Sc2GaAl2Sb5 (Imm2)

This crystal was derived from In2GaAl2N5 (Imm2; itself made from AlN by substitution) by replacing In by Sc, then replacing N by Sb.

Method
The geometry is from PBEsol (VASP, 520 eV cutoff) under symmetry constraints. Single-point runs followed with the hybrid HSE06 (VASP) and r2SCAN (GPAW). Values from the machine-learned potential SevenNet-0 follow a separate relaxation.

Computing times, on virtual CPUs of a shared server
Method | k-points | One run
PBEsol (VASP) | 6×6×6 | not given
r2SCAN (GPAW) | 6×6×6 | 1.7 h on 8 CPUs
HSE06 (VASP) | 4×4×4 | not given
SevenNet-0 | n/a | 1.2 s on 1 CPU
One run is the wall time to compute the 10-atom cell from scratch, at fixed geometry with those k-points, plus any analysis of its bands, orbitals and charges, which differs between methods.

Properties
Property | Method and value
Band gap (eV) | PBEsol gives 0.70, HSE06 gives 1.30, r2SCAN gives 0.98
Formation energy (eV/atom) | PBEsol gives −0.191, SevenNet-0 gives −0.279
Volume per atom (Å³) | PBEsol gives 31.17, SevenNet-0 gives 32.24
Harmonic-mean electron mass (m_e) | PBEsol gives 0.860
Harmonic-mean hole mass (m_e) | PBEsol gives 0.34

In PBEsol the gap is direct; the valence edge is mainly Sb p.

Stability
At 0 K, SevenNet-0 finds almost no stiffness against one strain.

Structure
The crystal is orthorhombic (Imm2). Its primitive cell in fractional coordinates:
a, b, c = 4.38, 6.177, 12.126 Å; α, β, γ = 75.24°, 100.41°, 90°
Sb 0.5945 0.6574 0.1891
Sb 0 0.2638 0
Sb 0.4055 0.8465 0.8109
Sb 0.8091 0.4181 0.6183
Sb 0.1909 0.0364 0.3817
Al 0.0916 0.9081 0.1831
Al 0.9084 0.0913 0.8169
Ga 0.5 0.5073 0
Sc 0.2994 0.7111 0.5989
Sc 0.7006 0.3099 0.4011

Sc has 4 Sb at 2.81 to 2.86 Å; Al has 4 Sb at 2.67 to 2.69 Å; Ga has 4 Sb at 2.65 to 2.66 Å.